Relaxed structures: Cd6ZnSTe6

Biaxial strain was applied to Cd6ZnSTe6 in the (100) plane. Positive strain is tensile. Indices refer to the conventional cell of the ordered crystal (Cm). The atoms and the rest of the lattice relaxed, so that the only stress is the imposed one.

Cd6ZnSTe6 (Cm), -0.5% biaxial strain in the (100) plane, relaxed in PBEsol (VASP):
{"group": "Cm", "cell": {"a": 14.914, "b": 4.456, "c": 13.359, "beta": 95.62}, "sites": [["Cd", "2a", 0.0719, 0.5, 0.2904], ["Cd", "2a", 0.1424, 0, 0.5917], ["Cd", "2a", 0.2116, 0.5, 0.8462], ["Cd", "2a", 0.3507, 0.5, 0.421], ["Cd", "2a", 0.4463, 0, 0.7087], ["Cd", "2a", 0.498, 0.5, 0.002], ["S", "2a", 0.1118, 0.5, 0.6807], ["Te", "2a", 0.0367, 0, 0.4056], ["Te", "2a", 0.1798, 0, 0.9648], ["Te", "2a", 0.2482, 0.5, 0.2345], ["Te", "2a", 0.3196, 0, 0.5384], ["Te", "2a", 0.3961, 0.5, 0.8159], ["Te", "2a", 0.4546, 0, 0.1132], ["Zn", "2a", 0.2822, 0, 0.1369]]}

Cd6ZnSTe6 (Cm), +0.5% biaxial strain in the (100) plane, relaxed in PBEsol (VASP):
{"group": "Cm", "cell": {"a": 14.793, "b": 4.501, "c": 13.494, "beta": 95.87}, "sites": [["Cd", "2a", 0.0716, 0.5, 0.291], ["Cd", "2a", 0.1418, 0, 0.5921], ["Cd", "2a", 0.2106, 0.5, 0.847], ["Cd", "2a", 0.3502, 0.5, 0.4216], ["Cd", "2a", 0.4454, 0, 0.7094], ["Cd", "2a", 0.4971, 0.5, 0.0024], ["S", "2a", 0.1122, 0.5, 0.6804], ["Te", "2a", 0.0377, 0, 0.4048], ["Te", "2a", 0.1804, 0, 0.9645], ["Te", "2a", 0.249, 0.5, 0.2341], ["Te", "2a", 0.3201, 0, 0.5375], ["Te", "2a", 0.3965, 0.5, 0.8155], ["Te", "2a", 0.4555, 0, 0.1124], ["Zn", "2a", 0.2819, 0, 0.1373]]}

Cd6ZnSTe6 (Cm), +1% biaxial strain in the (100) plane, relaxed in PBEsol (VASP):
{"group": "Cm", "cell": {"a": 14.734, "b": 4.523, "c": 13.561, "beta": 95.98}, "sites": [["Cd", "2a", 0.0714, 0.5, 0.2913], ["Cd", "2a", 0.1415, 0, 0.5923], ["Cd", "2a", 0.2101, 0.5, 0.8473], ["Cd", "2a", 0.3499, 0.5, 0.4218], ["Cd", "2a", 0.4449, 0, 0.7098], ["Cd", "2a", 0.4968, 0.5, 0.0026], ["S", "2a", 0.1123, 0.5, 0.6803], ["Te", "2a", 0.0382, 0, 0.4044], ["Te", "2a", 0.1807, 0, 0.9643], ["Te", "2a", 0.2494, 0.5, 0.234], ["Te", "2a", 0.3203, 0, 0.5371], ["Te", "2a", 0.3967, 0.5, 0.8154], ["Te", "2a", 0.4559, 0, 0.1121], ["Zn", "2a", 0.2818, 0, 0.1375]]}

Cd6ZnSTe6 (Cm), +1% biaxial strain in the (100) plane, other dimensions held, relaxed in PBEsol (VASP):
{"group": "Cm", "cell": {"a": 14.854, "b": 4.523, "c": 13.561, "beta": 95.81}, "sites": [["Cd", "2a", 0.0715, 0.5, 0.2907], ["Cd", "2a", 0.1417, 0, 0.5917], ["Cd", "2a", 0.2104, 0.5, 0.8469], ["Cd", "2a", 0.3504, 0.5, 0.4219], ["Cd", "2a", 0.4452, 0, 0.7097], ["Cd", "2a", 0.4971, 0.5, 0.0022], ["S", "2a", 0.112, 0.5, 0.6805], ["Te", "2a", 0.0378, 0, 0.4044], ["Te", "2a", 0.1805, 0, 0.9645], ["Te", "2a", 0.2492, 0.5, 0.2345], ["Te", "2a", 0.3202, 0, 0.5377], ["Te", "2a", 0.3965, 0.5, 0.8156], ["Te", "2a", 0.4555, 0, 0.1122], ["Zn", "2a", 0.282, 0, 0.1374]]}
